Relaxed structures: BaB2VO6

In BaB2VO6, one B atom in 8 was replaced by Al, Si or Ge. All runs used one cell of 40 atoms, in which the atoms and the lattice relaxed.

BaB2VO6 (R-3), spin-polarized, relaxed in r2SCAN:
{"group": "R-3", "cell": {"a": 5.02, "c": 16.197}, "sites": [["B", "6c", 0, 0, 0.2323], ["Ba", "3a", 0, 0, 0], ["O", "18f", 0.0215, 0.5447, 0.9031], ["V", "3b", 0, 0, 0.5]]}

BaB2VO6 (R-3), spin-polarized, relaxed in PBEsol:
{"group": "R-3", "cell": {"a": 4.999, "c": 16.118}, "sites": [["B", "6c", 0, 0, 0.2325], ["Ba", "3a", 0, 0, 0], ["O", "18f", 0.0208, 0.5554, 0.903], ["V", "3b", 0, 0, 0.5]]}

BaB2VO6 (R-3), spin-polarized, relaxed in r2SCANh:
{"group": "R-3", "cell": {"a": 5.005, "c": 16.19}, "sites": [["B", "6c", 0, 0, 0.2321], ["Ba", "3a", 0, 0, 0], ["O", "18f", 0.0213, 0.4759, 0.9029], ["V", "3b", 0, 0, 0.5]]}

Al substituting for B in BaB2VO6 (R-3), 1 in 8, spin-polarized, relaxed in r2SCAN:
{"group": "R3", "cell": {"a": 9.893, "c": 17.322}, "sites": [["Al", "3a", 0, 0, 0.1741], ["B", "3a", 0, 0, 0.7723], ["B", "9b", 0.0024, 0.4968, 0.2295], ["B", "9b", 0.0096, 0.5155, 0.7736], ["Ba", "3a", 0, 0, 0.9856], ["Ba", "9b", 0.0037, 0.5043, 0.9986], ["O", "9b", 0.0032, 0.7052, 0.0985], ["O", "9b", 0.0242, 0.1897, 0.1135], ["O", "9b", 0.0361, 0.1543, 0.7708], ["O", "9b", 0.0542, 0.3776, 0.5727], ["O", "9b", 0.0576, 0.8812, 0.563], ["O", "9b", 0.128, 0.6842, 0.5672], ["O", "9b", 0.1735, 0.1312, 0.2287], ["O", "9b", 0.1927, 0.0583, 0.4346], ["V", "3a", 0, 0, 0.4982], ["V", "9b", 0.0041, 0.5075, 0.5058]]}

Al substituting for B in BaB2VO6 (R-3), 1 in 8, spin-polarized, relaxed in PBEsol:
{"group": "R3", "cell": {"a": 9.881, "c": 17.094}, "sites": [["Al", "3a", 0, 0, 0.1761], ["B", "3a", 0, 0, 0.7714], ["B", "9b", 0.003, 0.4973, 0.2293], ["B", "9b", 0.0105, 0.5155, 0.7736], ["Ba", "3a", 0, 0, 0.9856], ["Ba", "9b", 0.0028, 0.5038, 0.9993], ["O", "9b", 0.0014, 0.706, 0.0988], ["O", "9b", 0.0227, 0.1882, 0.1137], ["O", "9b", 0.0367, 0.1549, 0.7697], ["O", "9b", 0.0522, 0.3766, 0.5713], ["O", "9b", 0.0555, 0.8787, 0.5637], ["O", "9b", 0.1301, 0.6841, 0.5664], ["O", "9b", 0.1743, 0.1335, 0.2311], ["O", "9b", 0.1938, 0.0585, 0.4336], ["V", "3a", 0, 0, 0.4974], ["V", "9b", 0.0037, 0.5066, 0.5059]]}

Al substituting for B in BaB2VO6 (R-3), 1 in 8, spin-polarized, relaxed in r2SCANh:
{"group": "R3", "cell": {"a": 9.86, "c": 17.331}, "sites": [["Al", "3a", 0, 0, 0.1742], ["B", "3a", 0, 0, 0.7726], ["B", "9b", 0.0023, 0.4969, 0.2293], ["B", "9b", 0.0092, 0.5152, 0.7738], ["Ba", "3a", 0, 0, 0.9859], ["Ba", "9b", 0.0037, 0.5045, 0.9987], ["O", "9b", 0.0035, 0.7049, 0.0987], ["O", "9b", 0.0241, 0.19, 0.1136], ["O", "9b", 0.0359, 0.1544, 0.7709], ["O", "9b", 0.0535, 0.3767, 0.5725], ["O", "9b", 0.0568, 0.8808, 0.5624], ["O", "9b", 0.1282, 0.6841, 0.5672], ["O", "9b", 0.1738, 0.1312, 0.2285], ["O", "9b", 0.1919, 0.0576, 0.4349], ["V", "3a", 0, 0, 0.4984], ["V", "9b", 0.0039, 0.5074, 0.5058]]}

Si substituting for B in BaB2VO6 (R-3), 1 in 8, spin-polarized, relaxed in r2SCAN:
{"group": "R3", "cell": {"a": 9.909, "c": 17.217}, "sites": [["B", "3a", 0, 0, 0.7708], ["B", "9b", 0.0018, 0.4975, 0.2287], ["B", "9b", 0.0157, 0.5201, 0.7742], ["Ba", "3a", 0, 0, 0.9871], ["Ba", "9b", 0.0012, 0.5058, 0.9986], ["O", "9b", 0.0237, 0.1822, 0.1162], ["O", "9b", 0.0339, 0.1528, 0.7681], ["O", "9b", 0.0441, 0.6701, 0.7669], ["O", "9b", 0.0534, 0.3795, 0.5681], ["O", "9b", 0.0608, 0.8826, 0.5627], ["O", "9b", 0.127, 0.6843, 0.5684], ["O", "9b", 0.1644, 0.1278, 0.2313], ["O", "9b", 0.1965, 0.4651, 0.0989], ["Si", "3a", 0, 0, 0.1874], ["V", "3a", 0, 0, 0.4962], ["V", "9b", 0.006, 0.504, 0.5042]]}

Si substituting for B in BaB2VO6 (R-3), 1 in 8, spin-polarized, relaxed in PBEsol:
{"group": "R3", "cell": {"a": 9.869, "c": 17.08}, "sites": [["B", "3a", 0, 0, 0.7707], ["B", "9b", 0.0029, 0.4997, 0.2291], ["B", "9b", 0.0148, 0.5201, 0.7741], ["Ba", "3a", 0, 0, 0.9859], ["Ba", "9b", 0.0041, 0.5062, 0.9984], ["O", "9b", 0.0234, 0.1809, 0.1161], ["O", "9b", 0.0335, 0.1537, 0.7685], ["O", "9b", 0.0414, 0.6695, 0.7657], ["O", "9b", 0.0536, 0.3772, 0.5699], ["O", "9b", 0.0547, 0.8781, 0.5626], ["O", "9b", 0.1262, 0.6819, 0.5679], ["O", "9b", 0.1654, 0.1276, 0.2315], ["O", "9b", 0.1949, 0.4666, 0.0995], ["Si", "3a", 0, 0, 0.1848], ["V", "3a", 0, 0, 0.4963], ["V", "9b", 0.006, 0.5031, 0.504]]}

Ge substituting for B in BaB2VO6 (R-3), 1 in 8, spin-polarized, relaxed in r2SCAN:
{"group": "R3", "cell": {"a": 9.976, "c": 17.153}, "sites": [["B", "3a", 0, 0, 0.7694], ["B", "9b", 0.0014, 0.4953, 0.2286], ["B", "9b", 0.0122, 0.5168, 0.774], ["Ba", "3a", 0, 0, 0.9871], ["Ba", "9b", 0.1644, 0.8292, 0.3333], ["Ge", "3a", 0, 0, 0.1867], ["O", "9b", 0.0222, 0.19, 0.1143], ["O", "9b", 0.0386, 0.1531, 0.7664], ["O", "9b", 0.0449, 0.6675, 0.7664], ["O", "9b", 0.0528, 0.3804, 0.5673], ["O", "9b", 0.0637, 0.8844, 0.5646], ["O", "9b", 0.1314, 0.6874, 0.5663], ["O", "9b", 0.1739, 0.1351, 0.2344], ["O", "9b", 0.1975, 0.0644, 0.4335], ["V", "3a", 0, 0, 0.4979], ["V", "9b", 0.0087, 0.5074, 0.5038]]}

Ge substituting for B in BaB2VO6 (R-3), 1 in 8, spin-polarized, relaxed in PBEsol:
{"group": "R3", "cell": {"a": 9.953, "c": 16.957}, "sites": [["B", "3a", 0, 0, 0.7691], ["B", "9b", 0.0019, 0.496, 0.2294], ["B", "9b", 0.0098, 0.5147, 0.7737], ["Ba", "3a", 0, 0, 0.9864], ["Ba", "9b", 0.1649, 0.8306, 0.3334], ["Ge", "3a", 0, 0, 0.1852], ["O", "9b", 0.0014, 0.7106, 0.0983], ["O", "9b", 0.0207, 0.1924, 0.1134], ["O", "9b", 0.0398, 0.1541, 0.7663], ["O", "9b", 0.0526, 0.379, 0.5694], ["O", "9b", 0.06, 0.8819, 0.5655], ["O", "9b", 0.1317, 0.6862, 0.5654], ["O", "9b", 0.1754, 0.1361, 0.2344], ["O", "9b", 0.1939, 0.0607, 0.4343], ["V", "3a", 0, 0, 0.4987], ["V", "9b", 0.0084, 0.507, 0.5033]]}
